Relaxed structures: Rh2ZnPdBi8

The Zn and Pd atoms of Rh2ZnPdBi8 were arranged in different patterns on the sites that they share. All patterns used one cell of 24 atoms with 4 of these sites, and the atoms and the lattice relaxed.

Rh2ZnPdBi8 (Fmmm), relaxed in r2SCAN:
{"group": "Fmmm", "cell": {"a": 9.529, "b": 9.598, "c": 13.674}, "sites": [["Bi", "16m", 0, 0.2461, 0.3699], ["Bi", "16n", 0.2466, 0, 0.3694], ["Pd", "4b", 0, 0, 0.5], ["Rh", "8f", 0.25, 0.25, 0.25], ["Zn", "4a", 0, 0, 0]]}

Rh2ZnPdBi8 (Fmmm), relaxed in PBEsol:
{"group": "Fmmm", "cell": {"a": 9.455, "b": 9.52, "c": 13.544}, "sites": [["Bi", "16m", 0, 0.2462, 0.3704], ["Bi", "16n", 0.247, 0, 0.37], ["Pd", "4b", 0, 0, 0.5], ["Rh", "8f", 0.25, 0.25, 0.25], ["Zn", "4a", 0, 0, 0]]}

Rh2ZnPdBi8 (Fmmm), relaxed in r2SCAN+D3(BJ)-ATM:
{"group": "Fmmm", "cell": {"a": 9.492, "b": 9.547, "c": 13.61}, "sites": [["Bi", "16m", 0, 0.2464, 0.37], ["Bi", "16n", 0.2469, 0, 0.3698], ["Pd", "4b", 0, 0, 0.5], ["Rh", "8f", 0.25, 0.25, 0.25], ["Zn", "4a", 0, 0, 0]]}

Rh2ZnPdBi8 (Pmmm), relaxed in r2SCAN:
{"group": "Pmmm", "cell": {"a": 4.8, "b": 6.839, "c": 9.535}, "sites": [["Bi", "2m", 0, 0.2444, 0], ["Bi", "2n", 0, 0.2349, 0.5], ["Bi", "4v", 0.5, 0.2394, 0.2449], ["Pd", "1f", 0.5, 0.5, 0], ["Rh", "2q", 0, 0, 0.2513], ["Zn", "1h", 0.5, 0.5, 0.5]]}

Rh2ZnPdBi8 (Pmmm), relaxed in PBEsol:
{"group": "Pmmm", "cell": {"a": 4.761, "b": 6.77, "c": 9.464}, "sites": [["Bi", "2m", 0, 0.2451, 0], ["Bi", "2n", 0, 0.2363, 0.5], ["Bi", "4v", 0.5, 0.2406, 0.2449], ["Pd", "1f", 0.5, 0.5, 0], ["Rh", "2q", 0, 0, 0.251], ["Zn", "1h", 0.5, 0.5, 0.5]]}

Rh2ZnPdBi8 (Pmmm), relaxed in r2SCAN+D3(BJ)-ATM:
{"group": "Pmmm", "cell": {"a": 4.778, "b": 6.797, "c": 9.499}, "sites": [["Bi", "2m", 0, 0.2446, 0], ["Bi", "2n", 0, 0.2359, 0.5], ["Bi", "4v", 0.5, 0.24, 0.2451], ["Pd", "1f", 0.5, 0.5, 0], ["Rh", "2q", 0, 0, 0.2512], ["Zn", "1h", 0.5, 0.5, 0.5]]}

Rh2ZnPdBi8 (Cmmm), relaxed in r2SCAN:
{"group": "Cmmm", "cell": {"a": 9.576, "b": 13.69, "c": 4.777}, "sites": [["Bi", "4i", 0, 0.1272, 0], ["Bi", "4i", 0, 0.366, 0], ["Bi", "8q", 0.2452, 0.1303, 0.5], ["Pd", "2d", 0, 0, 0.5], ["Rh", "4e", 0.25, 0.25, 0], ["Zn", "2c", 0, 0.5, 0.5]]}

Rh2ZnPdBi8 (Cmmm), relaxed in PBEsol:
{"group": "Cmmm", "cell": {"a": 9.501, "b": 13.554, "c": 4.739}, "sites": [["Bi", "4i", 0, 0.1267, 0], ["Bi", "4i", 0, 0.3668, 0], ["Bi", "8q", 0.2453, 0.1297, 0.5], ["Pd", "2d", 0, 0, 0.5], ["Rh", "4e", 0.25, 0.25, 0], ["Zn", "2c", 0, 0.5, 0.5]]}

Rh2ZnPdBi8 (Cmmm), relaxed in r2SCAN+D3(BJ)-ATM:
{"group": "Cmmm", "cell": {"a": 9.528, "b": 13.607, "c": 4.762}, "sites": [["Bi", "4i", 0, 0.1271, 0], ["Bi", "4i", 0, 0.3667, 0], ["Bi", "8q", 0.2455, 0.13, 0.5], ["Pd", "2d", 0, 0, 0.5], ["Rh", "4e", 0.25, 0.25, 0], ["Zn", "2c", 0, 0.5, 0.5]]}
